Relaxed structures: Cs2PtCl4

One point defect at a time was put into Cs2PtCl4: Cl vacancy; Cs vacancy. The perfect cell has 28 atoms. Its lattice was held, and the atoms relaxed.

Cs2PtCl4 (P4/mmm), relaxed in r2SCAN:
{"group": "P4/mmm", "cell": {"a": 7.423, "c": 4.745}, "sites": [["Cl", "4j", 0.2208, 0.2208, 0], ["Cs", "2e", 0, 0.5, 0.5], ["Pt", "1a", 0, 0, 0]]}

Cs2PtCl4 (P4/mmm), relaxed in PBEsol:
{"group": "P4/mmm", "cell": {"a": 7.312, "c": 4.686}, "sites": [["Cl", "4j", 0.2222, 0.2222, 0], ["Cs", "2e", 0, 0.5, 0.5], ["Pt", "1a", 0, 0, 0]]}

Cs2PtCl4 (P4/mmm), relaxed in r2SCAN+rVV10:
{"group": "P4/mmm", "cell": {"a": 7.277, "c": 4.7}, "sites": [["Cl", "4j", 0.225, 0.225, 0], ["Cs", "2e", 0, 0.5, 0.5], ["Pt", "1a", 0, 0, 0]]}

A neutral Cl vacancy in Cs2PtCl4 (P4/mmm), 28-atom cell, spin-polarized, relaxed in r2SCAN:
{"group": "Imm2", "cell": {"a": 10.498, "b": 18.981, "c": 10.498}, "sites": [["Cl", "2a", 0, 0, 0.7577], ["Cl", "2b", 0, 0.5, 0.2142], ["Cl", "2b", 0, 0.5, 0.7727], ["Cl", "4c", 0.2199, 0, 0.0108], ["Cl", "4c", 0.221, 0.5, 0.9943], ["Cl", "4d", 0, 0.2508, 0.7814], ["Cl", "4d", 0, 0.2511, 0.2231], ["Cl", "8e", 0.2209, 0.2518, 0.0022], ["Cs", "8e", 0.2463, 0.1222, 0.7553], ["Cs", "8e", 0.2476, 0.3729, 0.7481], ["Pt", "2a", 0, 0, 0.9935], ["Pt", "2b", 0, 0.5, 0.9934], ["Pt", "4d", 0, 0.2514, 0.0023]]}

A neutral Cl vacancy in Cs2PtCl4 (P4/mmm), 28-atom cell, spin-polarized, relaxed in PBEsol:
{"group": "Imm2", "cell": {"a": 10.34, "b": 18.743, "c": 10.34}, "sites": [["Cl", "2a", 0, 0, 0.7574], ["Cl", "2b", 0, 0.5, 0.2154], ["Cl", "2b", 0, 0.5, 0.7711], ["Cl", "4c", 0.2207, 0, 0.0107], ["Cl", "4c", 0.2224, 0.5, 0.9942], ["Cl", "4d", 0, 0.2507, 0.7803], ["Cl", "4d", 0, 0.2507, 0.2246], ["Cl", "8e", 0.2222, 0.2516, 0.0023], ["Cs", "8e", 0.2464, 0.1222, 0.7557], ["Cs", "8e", 0.2472, 0.3729, 0.7481], ["Pt", "2a", 0, 0, 0.9917], ["Pt", "2b", 0, 0.5, 0.9932], ["Pt", "4d", 0, 0.2511, 0.0025]]}

A neutral Cl vacancy in Cs2PtCl4 (P4/mmm), 28-atom cell, spin-polarized, relaxed in r2SCAN+rVV10:
{"group": "Imm2", "cell": {"a": 10.291, "b": 18.801, "c": 10.291}, "sites": [["Cl", "2a", 0, 0, 0.7536], ["Cl", "2b", 0, 0.5, 0.2195], ["Cl", "2b", 0, 0.5, 0.7696], ["Cl", "4c", 0.224, 0, 0.0094], ["Cl", "4c", 0.2252, 0.5, 0.9957], ["Cl", "4d", 0, 0.2517, 0.2272], ["Cl", "4d", 0, 0.252, 0.7772], ["Cl", "8e", 0.225, 0.2522, 0.0022], ["Cs", "8e", 0.2465, 0.1227, 0.7555], ["Cs", "8e", 0.2495, 0.1262, 0.2483], ["Pt", "2a", 0, 0, 0.9931], ["Pt", "2b", 0, 0.5, 0.9945], ["Pt", "4d", 0, 0.2521, 0.0022]]}

A neutral Cs vacancy in Cs2PtCl4 (P4/mmm), 28-atom cell, spin-polarized, relaxed in r2SCAN:
{"group": "Fmmm", "cell": {"a": 14.846, "b": 14.846, "c": 18.981}, "sites": [["Cl", "32p", 0.1345, 0.1107, 0.3731], ["Cl", "32p", 0.1464, 0.1096, 0.1264], ["Cs", "4b", 0, 0, 0.5], ["Cs", "8e", 0.25, 0.25, 0], ["Cs", "8f", 0.25, 0.25, 0.25], ["Cs", "8i", 0, 0, 0.2418], ["Pt", "16n", 0.2443, 0, 0.3729]]}

A neutral Cs vacancy in Cs2PtCl4 (P4/mmm), 28-atom cell, spin-polarized, relaxed in PBEsol:
{"group": "Fmmm", "cell": {"a": 14.623, "b": 14.623, "c": 18.743}, "sites": [["Cl", "32p", 0.1339, 0.1113, 0.3733], ["Cl", "32p", 0.1454, 0.1103, 0.1266], ["Cs", "4b", 0, 0, 0.5], ["Cs", "8e", 0.25, 0.25, 0], ["Cs", "8f", 0.25, 0.25, 0.25], ["Cs", "8i", 0, 0, 0.242], ["Pt", "16n", 0.2444, 0, 0.3728]]}

A neutral Cs vacancy in Cs2PtCl4 (P4/mmm), 28-atom cell, spin-polarized, relaxed in r2SCAN+rVV10:
{"group": "Fmmm", "cell": {"a": 14.554, "b": 14.554, "c": 18.801}, "sites": [["Cl", "32p", 0.1341, 0.1127, 0.3734], ["Cl", "32p", 0.1421, 0.1114, 0.125], ["Cs", "4b", 0, 0, 0.5], ["Cs", "8e", 0.25, 0.25, 0], ["Cs", "8f", 0.25, 0.25, 0.25], ["Cs", "8i", 0, 0, 0.2435], ["Pt", "16n", 0.2463, 0, 0.3737]]}
